Crystal record: Y2PdZnAl4 (Amm2)

Y2PdZnAl4 was built from Y2PdAuAl4 (Amm2) by replacing Au by Zn.

How was it computed?
The geometry is from r2SCAN (our DFT code, 500 eV cutoff) under symmetry constraints. Values from PBEsol (our DFT code) and the machine-learned potential PET-OMat-S follow a separate relaxation.

Computing times, on virtual CPUs of a shared AMD EPYC server
Method | k-points | One run
r2SCAN (our DFT code) | 6×10×10 | 1.9 min on 1 CPU
PBEsol (our DFT code) | 6×10×10 | 82 s on 1 CPU
OFR2 (VASP) | 6×10×10 | not given
LAK (VASP) | 6×10×10 | not given
HSE06 (our DFT code) | 5×8×8 | 1.8 min on 6 CPUs
HSEsol (our DFT code) | 5×8×8 | 64 s on 6 CPUs
PET-OMat-S | n/a | under 1 s on 1 CPU
PBEsol+DMFT (w2dynamics) | 8×8×6 | not given
One run is the wall time to compute the 8-atom cell from scratch, at fixed geometry with those k-points, plus any analysis of its bands, orbitals and charges, which differs between methods. DMFT's k-points and times are for primitive cells, which can have fewer atoms, and one run covers its bands and all the iterations of its loop.

The resistivity is only the part that phonons cause in a perfect, ordered crystal, by the Boltzmann equation with harmonic phonons and no thermal expansion. In tests, half of 74 compounds measured 1.1 to 2 times r2SCAN's value, or 1.2 to 2.1 times PBEsol's, in part from their defects. A quarter measured more, carbides often several times as much, and a few about a third less than was computed. The mean over directions is the inverse of the mean conductivity, and is near a polycrystal's value.

What does the calculation predict?
Property | r2SCAN | PBEsol | PET-OMat-S
Formation energy (eV/atom) | −0.655 | −0.627 | −0.611
Volume per atom (Å³) | 18.81 | 18.44 | 19.09
Resistivity from phonons at 300 K (mean over directions), in μΩ cm | 40.1 | 40.4 | n/a
Bulk modulus (GPa) | n/a | 95 | 84

It has no band gap in r2SCAN. It has none in HSE06 or HSEsol either. Dynamical mean-field theory (PBEsol+DMFT in w2dynamics; U = 5.1 eV and J = 0.7 eV on Pd d) describes the paramagnet at 600 K. Such results depend on U and J. The paramagnet is a Fermi liquid. It has a mass enhancement of 1.0 and no large unscreened d moment.

What is known of its stability?
At 0 K, r2SCAN finds no imaginary vibration in a supercell of 144 atoms.

Where are the atoms?
data_Y2PdZnAl4
_symmetry_space_group_name_H-M 'Amm2'
_symmetry_Int_Tables_number 38
_cell_length_a 6.799
_cell_length_b 4.343
_cell_length_c 10.193
_cell_angle_alpha 90
_cell_angle_beta 90
_cell_angle_gamma 90
loop_
_atom_site_label
_atom_site_fract_x
_atom_site_fract_y
_atom_site_fract_z
Al1 0.1934 0 0.7066
Al2 0.3018 0 0.4405
Y1 0 0 0.9981
Y2 0.5 0 0.1544
Pd1 0 0 0.2831
Zn1 0.5 0 0.8671